Relaxed structures: GeSe

The amount of Tl in a sheet of GeSe was varied, by putting it in place of one Ge atom in cells of 36, 16 and 8 atoms. In each cell the atoms and the in-plane lattice relaxed.

Tl substituting for Ge in a sheet of GeSe, 5.56% Tl, relaxed in PBEsol:
36
Lattice="0 -12.3192 0 11.7112 0 0 0 0 15.7767" pbc="T T F"
Se 2.928 -10.414 6.517
Se 6.822 -10.396 6.48
Se 10.745 -10.396 6.48
Se 6.816 -6.292 6.476
Se 10.75 -6.292 6.476
Ge 8.783 -8.572 6.643
Se 2.928 -6.26 6.591
Se 6.816 -2.206 6.56
Se 10.751 -2.206 6.56
Ge 0.962 -8.617 6.683
Ge 4.894 -8.617 6.683
Ge 8.783 -4.544 6.669
Se 2.928 -2.207 6.729
Ge 1.049 -0.46 6.724
Ge 4.807 -0.46 6.724
Ge 8.783 -0.405 6.697
Ge 1.018 -4.432 6.806
Ge 4.838 -4.432 6.806
Ge 2.928 -10.632 9.005
Ge 6.871 -10.597 8.972
Ge 10.696 -10.597 8.972
Ge 6.829 -6.536 8.967
Ge 10.737 -6.536 8.967
Ge 6.843 -2.501 9.042
Ge 10.724 -2.501 9.042
Se 8.783 -8.367 9.119
Ge 2.928 -6.554 9.059
Se 0.967 -8.35 9.172
Se 4.888 -8.35 9.172
Se 8.783 -4.284 9.171
Se 8.783 -0.118 9.166
Se 0.919 -0.039 9.192
Se 4.936 -0.039 9.192
Se 0.821 -4.37 9.277
Se 5.035 -4.37 9.277
Tl 2.928 -2.329 9.915

Tl substituting for Ge in a sheet of GeSe, 12.5% Tl, relaxed in PBEsol:
16
Lattice="7.6559 -4.1892 0 0 8.3784 0 0 0 15.7767" pbc="T T F"
Se 2.871 2.02 6.449
Se 6.65 -2.225 6.461
Se 6.748 1.964 6.461
Ge 1.043 -0.493 6.647
Ge 4.699 -0.493 6.647
Se 2.871 6.092 6.629
Ge 0.943 3.82 6.77
Ge 4.799 3.82 6.77
Ge 2.871 1.804 8.948
Ge 6.7 -2.444 8.976
Ge 6.698 1.745 8.976
Se 0.937 -0.023 9.11
Se 4.805 -0.023 9.11
Se 0.843 3.83 9.233
Se 4.899 3.83 9.233
Tl 2.871 5.987 9.792

Tl substituting for Ge in a sheet of GeSe, 25% Tl, relaxed in PBEsol:
8
Lattice="3.908 -4.1951 0 3.908 4.1951 0 0 0 15.7767" pbc="T T F"
Se 2.931 -2.032 6.3
Se 2.931 1.976 6.602
Ge 1.05 -0.379 6.709
Ge 4.812 -0.379 6.709
Ge 2.931 1.659 9.07
Tl 2.931 -2.513 9.191
Se 1.109 -0.243 9.263
Se 4.753 -0.243 9.263
